Relaxed structures: Li2TaNbO6

In Li2TaNbO6, one Nb atom in 4 was replaced by Ti or W. All runs used one cell of 40 atoms, in which the atoms and the lattice relaxed.

W substituting for Nb in Li2TaNbO6 (R3), 1 in 4, spin-polarized, relaxed in PBEsol (VASP):
{"group": "R3", "cell": {"a": 10.288, "c": 13.755}, "sites": [["Li", "3a", 0, 0, 0.2714], ["Li", "3a", 0, 0, 0.7778], ["Li", "9b", 0.002, 0.5023, 0.7767], ["Li", "9b", 0.1639, 0.8301, 0.6146], ["Nb", "9b", 0.0031, 0.5, 0.496], ["O", "9b", 0.0027, 0.6927, 0.2343], ["O", "9b", 0.0053, 0.8129, 0.7329], ["O", "9b", 0.0057, 0.1912, 0.2321], ["O", "9b", 0.0064, 0.3172, 0.7317], ["O", "9b", 0.0167, 0.1604, 0.8983], ["O", "9b", 0.0241, 0.8613, 0.4035], ["O", "9b", 0.1665, 0.0249, 0.5673], ["O", "9b", 0.1717, 0.1486, 0.0654], ["Ta", "3a", 0, 0, 0.9974], ["Ta", "9b", 0.166, 0.3361, 0.3265], ["W", "3a", 0, 0, 0.4899]]}
